Relaxed structures: In4AlP3As2

In In4AlP3As2, every In atom was replaced by B or Ga. Each began in the structure of In4AlP3As2, and the atoms and the lattice relaxed within its symmetry.

In4AlP3As2 (R3m), relaxed in r2SCAN:
{"group": "R3m", "cell": {"a": 4.17, "c": 51.186}, "sites": [["Al", "3a", 0, 0, 0.9998], ["As", "3a", 0, 0, 0.5522], ["As", "3a", 0, 0, 0.7486], ["In", "3a", 0, 0, 0.1999], ["In", "3a", 0, 0, 0.3962], ["In", "3a", 0, 0, 0.6036], ["In", "3a", 0, 0, 0.8], ["P", "3a", 0, 0, 0.1501], ["P", "3a", 0, 0, 0.346], ["P", "3a", 0, 0, 0.9536]]}

B4AlP3As2 (R3m), relaxed in PBEsol:
{"group": "R3m", "cell": {"a": 3.375, "c": 42.405}, "sites": [["Al", "3a", 0, 0, 0.0009], ["As", "3a", 0, 0, 0.2461], ["As", "3a", 0, 0, 0.4537], ["B", "3a", 0, 0, 0.1972], ["B", "3a", 0, 0, 0.4047], ["B", "3a", 0, 0, 0.5957], ["B", "3a", 0, 0, 0.8034], ["P", "3a", 0, 0, 0.057], ["P", "3a", 0, 0, 0.6418], ["P", "3a", 0, 0, 0.8494]]}

Ga4AlP3As2 (R3m), relaxed in r2SCAN:
{"group": "R3m", "cell": {"a": 3.92, "c": 47.968}, "sites": [["Al", "3a", 0, 0, 0.9999], ["As", "3a", 0, 0, 0.2502], ["As", "3a", 0, 0, 0.4497], ["Ga", "3a", 0, 0, 0.1992], ["Ga", "3a", 0, 0, 0.3986], ["Ga", "3a", 0, 0, 0.6014], ["Ga", "3a", 0, 0, 0.8008], ["P", "3a", 0, 0, 0.0494], ["P", "3a", 0, 0, 0.6508], ["P", "3a", 0, 0, 0.85]]}

Ga4AlP3As2 (R3m), relaxed in PBEsol:
{"group": "R3m", "cell": {"a": 3.914, "c": 47.868}, "sites": [["Al", "3a", 0, 0, 0.9999], ["As", "3a", 0, 0, 0.2502], ["As", "3a", 0, 0, 0.4496], ["Ga", "3a", 0, 0, 0.1991], ["Ga", "3a", 0, 0, 0.3986], ["Ga", "3a", 0, 0, 0.6015], ["Ga", "3a", 0, 0, 0.8008], ["P", "3a", 0, 0, 0.0494], ["P", "3a", 0, 0, 0.6508], ["P", "3a", 0, 0, 0.85]]}

Ga4AlP3As2 (R3m), held on the lattice of In4AlP3As2, relaxed in r2SCAN:
{"group": "R3m", "cell": {"a": 4.17, "c": 51.186}, "sites": [["Al", "3a", 0, 0, 0], ["As", "3a", 0, 0, 0.2506], ["As", "3a", 0, 0, 0.4498], ["Ga", "3a", 0, 0, 0.1992], ["Ga", "3a", 0, 0, 0.3985], ["Ga", "3a", 0, 0, 0.6016], ["Ga", "3a", 0, 0, 0.8007], ["P", "3a", 0, 0, 0.049], ["P", "3a", 0, 0, 0.6509], ["P", "3a", 0, 0, 0.8498]]}

Ga4AlP3As2 (R3m), held on the lattice of In4AlP3As2, relaxed in PBEsol:
{"group": "R3m", "cell": {"a": 4.155, "c": 50.948}, "sites": [["Al", "3a", 0, 0, 0], ["As", "3a", 0, 0, 0.5502], ["As", "3a", 0, 0, 0.7494], ["Ga", "3a", 0, 0, 0.1993], ["Ga", "3a", 0, 0, 0.3984], ["Ga", "3a", 0, 0, 0.6016], ["Ga", "3a", 0, 0, 0.8008], ["P", "3a", 0, 0, 0.1502], ["P", "3a", 0, 0, 0.3492], ["P", "3a", 0, 0, 0.951]]}
